Relaxed structures from a DFT study of interstitial Fe in GeSi (F-43m); ordered model, neutral

They can include metastable forms, forms that only their symmetry keeps from distorting, and reference structures, such as a clean host or a free molecule. Many lattices were held, and may come from another functional.

A supercell with the defect (1 Fe, 32 Ge and 32 Si atoms, net moment 2 μB), relaxed in r2SCAN:
65
Lattice="0 11.1066 0 -11.1066 0 0 0 0 11.1066" pbc="T T T"
Ge -5.553 0 0
Ge 0 0 0.029
Ge -8.326 2.78 0.004
Ge -2.78 2.779 0.003
Ge -5.553 5.553 -0.001
Ge 0 5.553 0
Ge -8.327 8.326 0.003
Ge -2.78 8.326 0.004
Si -9.712 1.394 1.39
Si -4.165 1.385 1.388
Si -6.94 4.167 1.39
Si -1.385 4.165 1.388
Si -9.721 6.941 1.389
Si -4.167 6.939 1.39
Si -6.942 9.721 1.388
Si -1.395 9.711 1.39
Ge -8.33 0 2.777
Ge -2.777 0 2.777
Ge -5.553 2.775 2.777
Ge 0 2.777 2.777
Ge -8.331 5.553 2.777
Ge -2.775 5.553 2.777
Ge -5.553 8.331 2.777
Ge 0 8.329 2.777
Si -6.942 1.385 4.165
Si -1.395 1.394 4.164
Si -9.721 4.164 4.165
Si -4.167 4.167 4.163
Si -6.94 6.939 4.163
Si -1.385 6.941 4.165
Si -9.712 9.711 4.164
Si -4.165 9.721 4.165
Ge 0 0 5.525
Ge -5.553 0 5.553
Ge -8.327 2.779 5.55
Ge -2.78 2.78 5.55
Ge -5.553 5.553 5.555
Ge 0 5.553 5.553
Ge -8.326 8.326 5.55
Ge -2.78 8.326 5.55
Si -9.715 1.391 6.939
Si -4.166 1.394 6.935
Si -6.942 4.165 6.945
Si -1.395 4.166 6.935
Si -9.712 6.94 6.935
Si -4.165 6.941 6.945
Si -6.94 9.711 6.935
Si -1.391 9.715 6.939
Ge -8.301 0 8.33
Ge -2.805 0 8.33
Fe 0 0 8.33
Ge -5.553 2.777 8.33
Ge 0 2.805 8.33
Ge -8.33 5.553 8.33
Ge -2.777 5.553 8.33
Ge -5.553 8.329 8.33
Ge 0 8.301 8.33
Si -6.94 1.394 9.725
Si -1.391 1.391 9.721
Si -9.712 4.166 9.725
Si -4.165 4.165 9.715
Si -6.942 6.941 9.715
Si -1.395 6.94 9.725
Si -9.715 9.715 9.722
Si -4.166 9.711 9.725

A supercell with the defect (1 Fe, 108 Ge and 108 Si atoms, net moment 2 μB), relaxed in r2SCAN:
217
Lattice="0 16.6599 0 -16.6599 0 0 0 0 16.6599" pbc="T T T"
Ge -11.105 0.002 0
Ge 0 0 0.029
Ge -13.878 2.782 0.004
Ge -8.328 2.777 0
Ge -2.78 2.78 0.003
Ge -16.657 5.555 0
Ge -11.105 5.555 -0.001
Ge -5.553 5.553 -0.001
Ge -13.883 8.332 0
Ge -8.33 8.33 0
Ge -2.776 8.329 0
Ge -11.106 11.107 -0.001
Ge -5.554 11.106 -0.001
Ge -0.002 11.106 0
Ge -13.88 13.88 0.003
Ge -8.331 13.883 0
Ge -2.781 13.879 0.004
Ge -5.554 16.658 0
Si -15.264 1.396 1.39
Si -9.717 1.389 1.389
Si -4.166 1.384 1.389
Si -12.492 4.168 1.392
Si -6.941 4.165 1.389
Si -1.385 4.165 1.389
Si -15.271 6.943 1.389
Si -9.718 6.942 1.389
Si -4.165 6.941 1.389
Si -12.495 9.719 1.389
Si -6.942 9.717 1.389
Si -1.389 9.716 1.389
Si -15.276 12.494 1.389
Si -9.719 12.495 1.389
Si -4.169 12.491 1.392
Si -12.494 15.275 1.389
Si -6.944 15.271 1.389
Si -1.396 15.264 1.39
Ge -13.882 0.002 2.778
Ge -8.33 0 2.777
Ge -16.657 2.778 2.778
Ge -11.105 2.777 2.778
Ge -5.553 2.777 2.776
Ge -13.883 5.555 2.778
Ge -8.329 5.554 2.776
Ge -2.776 5.553 2.776
Ge -11.106 8.331 2.776
Ge -5.553 8.33 2.776
Ge 0 8.33 2.777
Ge -13.883 11.107 2.776
Ge -8.33 11.107 2.776
Ge -2.776 11.106 2.778
Ge -11.106 13.884 2.776
Ge -5.554 13.884 2.778
Ge -0.002 13.883 2.778
Ge -2.777 16.658 2.778
Si -12.495 1.389 4.167
Si -6.942 1.388 4.165
Si -1.388 1.387 4.164
Si -15.271 4.165 4.167
Si -9.718 4.165 4.166
Si -4.165 4.165 4.165
Si -12.495 6.942 4.166
Si -6.942 6.941 4.165
Si -1.389 6.941 4.165
Si -15.272 9.718 4.165
Si -9.719 9.718 4.165
Si -4.166 9.717 4.166
Si -12.495 12.495 4.165
Si -6.942 12.494 4.166
Si -1.389 12.494 4.167
Si -15.273 15.272 4.164
Si -9.719 15.271 4.165
Si -4.166 15.271 4.167
Ge -11.105 0 5.553
Ge -5.554 0 5.553
Ge 0 0 5.553
Ge -13.883 2.777 5.555
Ge -8.33 2.777 5.553
Ge -2.776 2.777 5.551
Ge -11.106 5.554 5.553
Ge -5.553 5.554 5.553
Ge 0 5.555 5.553
Ge -13.883 8.33 5.553
Ge -8.33 8.33 5.553
Ge -2.776 8.33 5.553
Ge -11.106 11.107 5.553
Ge -5.553 11.107 5.553
Ge 0 11.106 5.553
Ge -13.883 13.883 5.551
Ge -8.33 13.884 5.553
Ge -2.776 13.883 5.555
Si -15.273 1.387 6.943
Si -9.719 1.388 6.942
Si -4.166 1.389 6.94
Si -12.495 4.165 6.943
Si -6.942 4.165 6.941
Si -1.389 4.165 6.94
Si -15.272 6.941 6.942
Si -9.719 6.941 6.942
Si -4.166 6.942 6.941
Si -12.495 9.717 6.941
Si -6.942 9.718 6.942
Si -1.389 9.718 6.942
Si -15.271 12.494 6.94
Si -9.718 12.494 6.941
Si -4.165 12.495 6.943
Si -12.495 15.271 6.94
Si -6.942 15.271 6.942
Si -1.388 15.272 6.943
Ge -8.33 0 8.329
Ge -2.777 0.002 8.328
Ge -11.106 2.777 8.33
Ge -5.554 2.777 8.328
Ge -0.002 2.778 8.328
Ge -13.883 5.553 8.33
Ge -8.33 5.554 8.33
Ge -2.776 5.555 8.328
Ge -11.106 8.33 8.33
Ge -5.553 8.331 8.33
Ge 0 8.33 8.329
Ge -13.883 11.106 8.328
Ge -8.329 11.107 8.33
Ge -2.776 11.107 8.33
Ge -16.657 13.883 8.328
Ge -11.105 13.884 8.328
Ge -5.553 13.884 8.33
Ge -13.882 16.658 8.328
Si -12.494 1.384 9.718
Si -6.944 1.389 9.718
Si -1.396 1.396 9.717
Si -15.276 4.165 9.718
Si -9.719 4.165 9.719
Si -4.169 4.168 9.715
Si -12.495 6.941 9.719
Si -6.942 6.942 9.718
Si -1.389 6.943 9.718
Si -15.271 9.716 9.718
Si -9.718 9.717 9.718
Si -4.165 9.719 9.719
Si -12.492 12.491 9.715
Si -6.941 12.495 9.719
Si -1.385 12.494 9.718
Si -15.264 15.264 9.717
Si -9.717 15.271 9.718
Si -4.166 15.275 9.718
Ge -5.554 0.002 11.106
Ge 0 0 11.077
Ge -13.88 2.78 11.103
Ge -8.331 2.777 11.106
Ge -2.781 2.782 11.102
Ge -11.106 5.553 11.107
Ge -5.554 5.555 11.107
Ge -0.002 5.555 11.106
Ge -13.883 8.329 11.106
Ge -8.33 8.33 11.106
Ge -2.776 8.332 11.106
Ge -16.657 11.106 11.106
Ge -11.105 11.106 11.107
Ge -5.553 11.107 11.107
Ge -13.878 13.879 11.102
Ge -8.328 13.883 11.106
Ge -2.78 13.88 11.103
Ge -11.105 16.658 11.106
Si -15.269 1.391 12.493
Si -9.72 1.387 12.496
Si -4.167 1.396 12.488
Si -12.494 4.165 12.499
Si -6.944 4.165 12.495
Si -1.396 4.166 12.488
Si -15.273 6.94 12.496
Si -9.719 6.941 12.495
Si -4.166 6.943 12.495
Si -12.495 9.716 12.495
Si -6.942 9.718 12.495
Si -1.388 9.719 12.496
Si -15.264 12.493 12.488
Si -9.717 12.494 12.495
Si -4.166 12.494 12.499
Si -12.494 15.264 12.488
Si -6.941 15.272 12.496
Si -1.391 15.269 12.493
Ge -13.853 0 13.883
Ge -8.33 0 13.883
Ge -2.806 0 13.883
Fe 0 0 13.883
Ge -11.105 2.778 13.885
Ge -5.554 2.778 13.881
Ge 0 2.806 13.883
Ge -13.882 5.555 13.885
Ge -8.33 5.555 13.883
Ge -2.777 5.555 13.881
Ge -11.105 8.33 13.883
Ge -5.554 8.33 13.883
Ge 0 8.33 13.883
Ge -13.882 11.106 13.881
Ge -8.33 11.106 13.883
Ge -2.777 11.106 13.885
Ge -11.105 13.883 13.881
Ge -5.554 13.883 13.885
Ge 0 13.854 13.883
Si -12.494 1.396 15.28
Si -6.941 1.387 15.271
Si -1.391 1.391 15.275
Si -15.264 4.166 15.28
Si -9.717 4.165 15.272
Si -4.166 4.165 15.268
Si -12.495 6.943 15.272
Si -6.942 6.941 15.272
Si -1.388 6.94 15.271
Si -15.273 9.719 15.271
Si -9.719 9.718 15.272
Si -4.166 9.716 15.272
Si -12.494 12.494 15.268
Si -6.944 12.494 15.272
Si -1.396 12.493 15.28
Si -15.269 15.269 15.275
Si -9.72 15.272 15.271
Si -4.167 15.264 15.28

A supercell with the defect (1 Fe, 32 Ge and 32 Si atoms, net moment 2 μB), relaxed in HSE06 with r2SCAN's correction to the forces for the k-mesh:
65
Lattice="0 11.0927 0 -11.0927 0 0 0 0 11.0927" pbc="T T T"
Ge -5.546 0.001 -0.001
Ge 0 0 0.028
Ge -8.317 2.776 0.003
Ge -2.778 2.781 0.004
Ge 0.001 5.547 -0.001
Ge -8.312 8.315 0.004
Ge -2.776 8.317 0.003
Si -9.702 1.391 1.389
Si -4.16 1.382 1.387
Si -6.932 4.16 1.389
Si -1.384 4.16 1.388
Si -9.71 6.932 1.387
Si -4.162 6.93 1.389
Si -6.933 9.709 1.388
Si -1.394 9.699 1.389
Ge -8.32 0 2.773
Ge -2.773 0.001 2.772
Ge -5.545 2.773 2.772
Ge 0 2.773 2.773
Ge -8.32 5.548 2.772
Ge -2.772 5.547 2.773
Ge -5.546 8.321 2.773
Ge 0.001 8.32 2.772
Si -6.932 1.382 4.159
Si -1.394 1.391 4.16
Si -9.711 4.16 4.159
Si -4.162 4.16 4.159
Si -6.932 6.931 4.159
Si -1.384 6.931 4.159
Si -9.702 9.699 4.16
Si -4.161 9.709 4.159
Ge -11.092 0.001 5.517
Ge -5.546 0 5.546
Ge -8.31 2.782 5.537
Ge -2.776 2.776 5.543
Ge -5.545 5.548 5.547
Ge 0 5.547 5.546
Ge -8.317 8.317 5.543
Ge -2.778 8.315 5.538
Si -9.697 1.396 6.923
Si -4.163 1.391 6.928
Si -6.933 4.16 6.938
Si -1.394 4.16 6.928
Si -9.702 6.93 6.928
Si -4.16 6.932 6.937
Si -6.933 9.699 6.928
Si -1.395 9.698 6.927
Fe -11.089 0.004 8.316
Ge -8.29 0.001 8.318
Ge -2.802 0 8.32
Ge -11.091 2.802 8.318
Ge -5.546 2.773 8.319
Ge -8.32 5.547 8.319
Ge -2.772 5.547 8.319
Ge -5.546 8.32 8.319
Ge 0 8.292 8.32
Si -6.933 1.391 9.713
Si -1.395 1.392 9.714
Si -9.702 4.16 9.713
Si -4.161 4.16 9.703
Si -6.933 6.931 9.703
Si -1.394 6.931 9.713
Si -9.701 9.698 9.714
Si -4.162 9.699 9.714
Ge -5.546 5.547 11.091

A supercell with the defect (1 Fe, 32 Ge and 32 Si atoms, net moment 2 μB), relaxed in PBEsol with r2SCAN's correction to the forces for the k-mesh:
65
Lattice="0 11.1205 0 -11.1205 0 0 0 0 11.1205" pbc="T T T"
Ge -11.118 0.002 0.017
Ge -8.334 2.787 0.005
Ge -2.783 2.782 0.003
Ge -8.339 8.338 0.003
Ge -2.783 8.337 0.003
Si -9.724 1.397 1.389
Si -4.171 1.385 1.391
Si -6.948 4.173 1.393
Si -1.388 4.169 1.39
Si -9.736 6.949 1.391
Si -4.172 6.948 1.392
Si -6.952 9.733 1.39
Si -1.395 9.725 1.388
Ge -8.342 0 2.78
Ge -2.778 0 2.78
Ge -5.56 2.78 2.78
Ge 0 2.779 2.78
Ge -8.341 5.56 2.78
Ge -2.778 5.562 2.779
Ge -5.559 8.342 2.779
Ge 0 8.342 2.78
Si -6.952 1.386 4.171
Si -1.398 1.396 4.173
Si -9.735 4.169 4.171
Si -4.174 4.173 4.167
Si -6.948 6.947 4.167
Si -1.388 6.95 4.172
Si -9.725 9.723 4.173
Si -4.17 9.733 4.172
Ge 0 0 5.541
Ge -5.56 0 5.561
Ge -8.339 2.781 5.559
Ge -2.785 2.787 5.554
Ge -5.56 5.56 5.561
Ge 0 5.561 5.561
Ge -8.334 8.336 5.554
Ge -2.783 8.338 5.559
Si -9.73 1.39 6.95
Si -4.169 1.397 6.944
Si -1.398 4.167 6.945
Si -9.724 6.952 6.944
Si -6.953 9.723 6.945
Si -1.394 9.727 6.948
Si -6.952 4.169 6.955
Si -4.171 6.949 6.956
Ge -8.321 0 8.341
Ge -2.797 0.002 8.338
Fe 0.001 0.001 8.34
Ge -5.56 2.779 8.34
Ge 0 2.8 8.341
Ge -8.342 5.561 8.34
Ge -2.778 5.561 8.34
Ge -11.118 8.324 8.338
Ge -5.56 8.342 8.34
Si -6.953 1.396 9.738
Si -1.394 1.393 9.734
Si -9.725 4.167 9.738
Si -4.17 4.169 9.728
Si -6.952 6.95 9.728
Si -1.395 6.952 9.735
Si -9.728 9.727 9.734
Si -4.168 9.725 9.736
Ge -5.56 0 11.118
Ge -5.559 5.562 11.119
Ge 0 5.561 11.118
